Relaxed structures: Rh5Co

Biaxial strain was applied to Rh5Co in the (0001) plane. Positive strain is tensile. Indices refer to the conventional cell of the ordered crystal (P-3m1). On the cubic axes of the simpler crystal in which Co and Rh aren't told apart, (0001) is of the type {111}. The atoms and the rest of the lattice relaxed, so that the only stress is the imposed one.

Rh5Co (P-3m1), spin-polarized, relaxed in PBEsol (VASP):
{"group": "P-3m1", "cell": {"a": 2.653, "c": 12.864}, "sites": [["Co", "1a", 0, 0, 0], ["Rh", "1b", 0, 0, 0.5], ["Rh", "2d", "1/3", "2/3", 0.1585], ["Rh", "2d", "1/3", "2/3", 0.6698]]}

Rh5Co (P-3m1), -0.5% biaxial strain in the (0001) plane, spin-polarized, relaxed in PBEsol (VASP):
{"group": "P-3m1", "cell": {"a": 2.64, "c": 12.898}, "sites": [["Co", "1a", 0, 0, 0], ["Rh", "1b", 0, 0, 0.5], ["Rh", "2d", "1/3", "2/3", 0.1585], ["Rh", "2d", "1/3", "2/3", 0.6698]]}

Rh5Co (P-3m1), -0.5% biaxial strain in the (0001) plane, spin-polarized, relaxed in rVV10 (our DFT code) (doubtful: differences from other cells or methods may come from unequal k-meshes, smearings or other settings):
{"group": "P-3m1", "cell": {"a": 2.7, "c": 13.199}, "sites": [["Co", "1a", 0, 0, 0], ["Rh", "1b", 0, 0, 0.5], ["Rh", "2d", "1/3", "2/3", 0.1583], ["Rh", "2d", "1/3", "2/3", 0.6696]]}

Rh5Co (P-3m1), -0.5% biaxial strain in the (0001) plane, spin-polarized, relaxed in r2SCAN (our DFT code) (doubtful):
{"group": "P-3m1", "cell": {"a": 2.659, "c": 13.012}, "sites": [["Co", "1a", 0, 0, 0], ["Rh", "1b", 0, 0, 0.5], ["Rh", "2d", "1/3", "2/3", 0.159], ["Rh", "2d", "1/3", "2/3", 0.6687]]}

Rh5Co (P-3m1), +0.5% biaxial strain in the (0001) plane, spin-polarized, relaxed in PBEsol (VASP):
{"group": "P-3m1", "cell": {"a": 2.666, "c": 12.831}, "sites": [["Co", "1a", 0, 0, 0], ["Rh", "1b", 0, 0, 0.5], ["Rh", "2d", "1/3", "2/3", 0.1585], ["Rh", "2d", "1/3", "2/3", 0.6697]]}

Rh5Co (P-3m1), +0.5% biaxial strain in the (0001) plane, spin-polarized, relaxed in rVV10 (our DFT code) (doubtful: the k-mesh, or the interpolation on it, may be too coarse):
{"group": "P-3m1", "cell": {"a": 2.727, "c": 13.131}, "sites": [["Co", "1a", 0, 0, 0], ["Rh", "1b", 0, 0, 0.5], ["Rh", "2d", "1/3", "2/3", 0.1583], ["Rh", "2d", "1/3", "2/3", 0.6696]]}

Rh5Co (P-3m1), +0.5% biaxial strain in the (0001) plane, spin-polarized, relaxed in r2SCAN (our DFT code) (doubtful):
{"group": "P-3m1", "cell": {"a": 2.685, "c": 12.942}, "sites": [["Co", "1a", 0, 0, 0], ["Rh", "1b", 0, 0, 0.5], ["Rh", "2d", "1/3", "2/3", 0.159], ["Rh", "2d", "1/3", "2/3", 0.6686]]}

Rh5Co (P-3m1), +1% biaxial strain in the (0001) plane, spin-polarized, relaxed in PBEsol (VASP):
{"group": "P-3m1", "cell": {"a": 2.68, "c": 12.798}, "sites": [["Co", "1a", 0, 0, 0], ["Rh", "1b", 0, 0, 0.5], ["Rh", "2d", "1/3", "2/3", 0.1585], ["Rh", "2d", "1/3", "2/3", 0.6697]]}

Rh5Co (P-3m1), +1% biaxial strain in the (0001) plane, spin-polarized, relaxed in rVV10 (our DFT code) (doubtful: the k-mesh, or the interpolation on it, may be too coarse):
{"group": "P-3m1", "cell": {"a": 2.741, "c": 13.097}, "sites": [["Co", "1a", 0, 0, 0], ["Rh", "1b", 0, 0, 0.5], ["Rh", "2d", "1/3", "2/3", 0.1582], ["Rh", "2d", "1/3", "2/3", 0.6696]]}

Rh5Co (P-3m1), +1% biaxial strain in the (0001) plane, spin-polarized, relaxed in r2SCAN (our DFT code) (doubtful):
{"group": "P-3m1", "cell": {"a": 2.699, "c": 12.907}, "sites": [["Co", "1a", 0, 0, 0], ["Rh", "1b", 0, 0, 0.5], ["Rh", "2d", "1/3", "2/3", 0.159], ["Rh", "2d", "1/3", "2/3", 0.6686]]}

Rh5Co (P-3m1), +1% biaxial strain in the (0001) plane, other dimensions held, spin-polarized, relaxed in PBEsol (VASP):
{"group": "P-3m1", "cell": {"a": 2.68, "c": 12.864}, "sites": [["Co", "1a", 0, 0, 0], ["Rh", "1b", 0, 0, 0.5], ["Rh", "2d", "1/3", "2/3", 0.1586], ["Rh", "2d", "1/3", "2/3", 0.6696]]}

Rh5Co (P-3m1), +1% biaxial strain in the (0001) plane, other dimensions held, spin-polarized, relaxed in rVV10 (our DFT code) (doubtful: the k-mesh, or the interpolation on it, may be too coarse):
{"group": "P-3m1", "cell": {"a": 2.741, "c": 13.164}, "sites": [["Co", "1a", 0, 0, 0], ["Rh", "1b", 0, 0, 0.5], ["Rh", "2d", "1/3", "2/3", 0.1583], ["Rh", "2d", "1/3", "2/3", 0.6695]]}

Rh5Co (P-3m1), +1% biaxial strain in the (0001) plane, other dimensions held, spin-polarized, relaxed in r2SCAN (our DFT code) (doubtful):
{"group": "P-3m1", "cell": {"a": 2.699, "c": 12.976}, "sites": [["Co", "1a", 0, 0, 0], ["Rh", "1b", 0, 0, 0.5], ["Rh", "2d", "1/3", "2/3", 0.1591], ["Rh", "2d", "1/3", "2/3", 0.6685]]}
